Relaxed structures: Zr2TiTaS8

In Zr2TiTaS8, every Ta atom was replaced by Cr, Sn or Hf. Each began in the structure of Zr2TiTaS8, and the atoms and the lattice relaxed within its symmetry.

Zr2TiTaS8 (P-3m1), relaxed in rev-vdW-DF2 (VASP):
{"group": "P-3m1", "cell": {"a": 3.515, "c": 23.101}, "sites": [["S", "2d", "1/3", "2/3", 0.0636], ["S", "2d", "1/3", "2/3", 0.3178], ["S", "2d", "1/3", "2/3", 0.5594], ["S", "2d", "1/3", "2/3", 0.8143], ["Ta", "1a", 0, 0, 0], ["Ti", "1b", 0, 0, 0.5], ["Zr", "2c", 0, 0, 0.252]]}

Zr2TiTaS8 (P-3m1), relaxed in r2SCAN+rVV10 (VASP):
{"group": "P-3m1", "cell": {"a": 3.536, "c": 23.322}, "sites": [["S", "2d", "1/3", "2/3", 0.062], ["S", "2d", "1/3", "2/3", 0.3161], ["S", "2d", "1/3", "2/3", 0.5582], ["S", "2d", "1/3", "2/3", 0.8131], ["Ta", "1a", 0, 0, 0], ["Ti", "1b", 0, 0, 0.5], ["Zr", "2c", 0, 0, 0.2517]]}

Zr2TiCrS8 (P-3m1), spin-polarized, relaxed in r2SCAN+rVV10 (VASP):
{"group": "P-3m1", "cell": {"a": 3.556, "c": 22.594}, "sites": [["Cr", "1a", 0, 0, 0], ["S", "2d", "1/3", "2/3", 0.0545], ["S", "2d", "1/3", "2/3", 0.3112], ["S", "2d", "1/3", "2/3", 0.5596], ["S", "2d", "1/3", "2/3", 0.8214], ["Ti", "1b", 0, 0, 0.5], ["Zr", "2c", 0, 0, 0.2449]]}

Zr2TiSnS8 (P-3m1), relaxed in rev-vdW-DF2 (VASP):
{"group": "P-3m1", "cell": {"a": 3.604, "c": 23.131}, "sites": [["S", "2d", "1/3", "2/3", 0.0653], ["S", "2d", "1/3", "2/3", 0.319], ["S", "2d", "1/3", "2/3", 0.5576], ["S", "2d", "1/3", "2/3", 0.8093], ["Sn", "1a", 0, 0, 0], ["Ti", "1b", 0, 0, 0.5], ["Zr", "2c", 0, 0, 0.2549]]}

Zr2TiSnS8 (P-3m1), relaxed in r2SCAN+rVV10 (VASP):
{"group": "P-3m1", "cell": {"a": 3.613, "c": 23.359}, "sites": [["S", "2d", "1/3", "2/3", 0.0634], ["S", "2d", "1/3", "2/3", 0.3174], ["S", "2d", "1/3", "2/3", 0.5566], ["S", "2d", "1/3", "2/3", 0.8086], ["Sn", "1a", 0, 0, 0], ["Ti", "1b", 0, 0, 0.5], ["Zr", "2c", 0, 0, 0.2544]]}

Zr2TiHfS8 (P-3m1), relaxed in rev-vdW-DF2 (VASP):
{"group": "P-3m1", "cell": {"a": 3.586, "c": 23.071}, "sites": [["Hf", "1a", 0, 0, 0], ["S", "2d", "1/3", "2/3", 0.0635], ["S", "2d", "1/3", "2/3", 0.3182], ["S", "2d", "1/3", "2/3", 0.5581], ["S", "2d", "1/3", "2/3", 0.8112], ["Ti", "1b", 0, 0, 0.5], ["Zr", "2c", 0, 0, 0.2535]]}

Zr2TiHfS8 (P-3m1), relaxed in r2SCAN+rVV10 (VASP):
{"group": "P-3m1", "cell": {"a": 3.603, "c": 23.271}, "sites": [["Hf", "1a", 0, 0, 0], ["S", "2d", "1/3", "2/3", 0.0621], ["S", "2d", "1/3", "2/3", 0.3166], ["S", "2d", "1/3", "2/3", 0.557], ["S", "2d", "1/3", "2/3", 0.8102], ["Ti", "1b", 0, 0, 0.5], ["Zr", "2c", 0, 0, 0.2532]]}

Zr2TiCrS8 (P-3m1), held on the lattice of Zr2TiTaS8, spin-polarized, relaxed in rev-vdW-DF2 (VASP):
{"group": "P-3m1", "cell": {"a": 3.515, "c": 23.099}, "sites": [["Cr", "1a", 0, 0, 0], ["S", "2d", "1/3", "2/3", 0.0545], ["S", "2d", "1/3", "2/3", 0.3106], ["S", "2d", "1/3", "2/3", 0.5596], ["S", "2d", "1/3", "2/3", 0.8219], ["Ti", "1b", 0, 0, 0.5], ["Zr", "2c", 0, 0, 0.2444]]}

Zr2TiCrS8 (P-3m1), held on the lattice of Zr2TiTaS8, spin-polarized, relaxed in r2SCAN+rVV10 (VASP):
{"group": "P-3m1", "cell": {"a": 3.536, "c": 23.321}, "sites": [["Cr", "1a", 0, 0, 0], ["S", "2d", "1/3", "2/3", 0.0536], ["S", "2d", "1/3", "2/3", 0.309], ["S", "2d", "1/3", "2/3", 0.5583], ["S", "2d", "1/3", "2/3", 0.8205], ["Ti", "1b", 0, 0, 0.5], ["Zr", "2c", 0, 0, 0.2442]]}
